Relaxed structures: Cu2O

Biaxial strain was applied to Cu2O in the (001) plane. Positive strain is tensile. The atoms and the rest of the lattice relaxed, so that the only stress is the imposed one.

Cu2O (Pn-3m), -0.5% biaxial strain in the (001) plane, relaxed in PBEsol (VASP):
{"group": "P4_2/nnm", "origin": 2, "cell": {"a": 4.211, "c": 4.27}, "sites": [["Cu", "4f", 0, 0, 0], ["O", "2b", 0.25, 0.75, 0.75]]}

Cu2O (Pn-3m), +1% biaxial strain in the (001) plane, other dimensions held, relaxed in PBEsol (VASP):
{"group": "P4_2/nnm", "origin": 2, "cell": {"a": 4.275, "c": 4.232}, "sites": [["Cu", "4f", 0, 0, 0], ["O", "2b", 0.25, 0.75, 0.75]]}
